Relaxed structures: AgFeMo2O8

One point defect at a time was put into AgFeMo2O8: O vacancy (site 1 of 4); Cu interstitial. The perfect cell has 24 atoms. Its lattice was held, and the atoms relaxed.

AgFeMo2O8 (P2), spin-polarized, not the ground state, relaxed in PBE:
{"group": "P2", "cell": {"a": 4.849, "b": 6.008, "c": 5.023, "beta": 90.68}, "sites": [["Ag", "1c", 0.5, 0.6866, 0], ["Fe", "1d", 0.5, 0.3116, 0.5], ["Mo", "1a", 0, 0.183, 0], ["Mo", "1b", 0, 0.8023, 0.5], ["O", "2e", 0.1766, 0.9099, 0.8017], ["O", "2e", 0.2397, 0.3562, 0.828], ["O", "2e", 0.2498, 0.1268, 0.3033], ["O", "2e", 0.2522, 0.6153, 0.3791]]}

A neutral O vacancy (site 1 of 4) in AgFeMo2O8 (P2), 24-atom cell, spin-polarized, not the ground state, relaxed in PBE:
23
Lattice="-4.8658 0 4.9484 4.8318 0 5.0968 -4.8488 6.0081 -0.0742" pbc="T T T"
O -3.536 3.918 0.818
O -1.361 2.219 1.955
Mo -0.179 0.986 2.444
Fe -2.217 4.163 2.434
O -3.837 2.235 3.133
O 0.986 1.976 3.279
O -3.454 5.159 3.551
O -0.985 0.049 3.966
O -1.089 3.808 4.204
Ag -2.378 1.839 4.882
Ag 2.56 2.26 4.921
Mo 0.097 4.888 4.993
Mo -4.465 5.273 5.074
O -3.933 3.727 5.813
O -4.021 0.594 5.909
O 0.98 0.777 6.017
O -1.132 5.262 6.514
O -5.914 5.444 6.526
O -1.435 2.419 6.989
Fe -2.578 4.226 7.242
Mo -0.257 1.206 7.573
O -3.706 5.258 8.421
O -1.016 0.541 9.074

A neutral Cu interstitial in AgFeMo2O8 (P2), 24-atom cell, spin-polarized, not the ground state, relaxed in PBE:
25
Lattice="-4.8658 0 4.9484 4.8318 0 5.0968 -4.8488 6.0081 -0.0742" pbc="T T T"
O -3.781 3.882 0.854
O -1.133 2.449 1.837
Mo 0.033 1.225 2.429
Fe -2.361 4.143 2.361
Cu -2.58 0.392 2.602
O -3.757 2.032 2.833
O -3.69 5.278 3.339
O -0.954 0.614 3.881
O -6.05 3.929 4.038
O -1.275 3.856 4.119
Mo -4.78 4.958 4.811
Ag -2.618 2.025 4.857
Mo -0.104 4.877 5.024
Ag 2.406 1.983 5.112
O -4.051 0.571 5.844
O -3.756 3.881 5.785
O 0.765 0.559 5.857
O -6.084 5.405 6.422
O -1.309 5.299 6.495
O -1.394 2.38 6.777
Mo -0.366 1.069 7.361
Fe -2.488 3.934 7.518
O -3.613 2.28 8.1
O -3.784 5.09 8.464
O -1.033 0.527 8.962
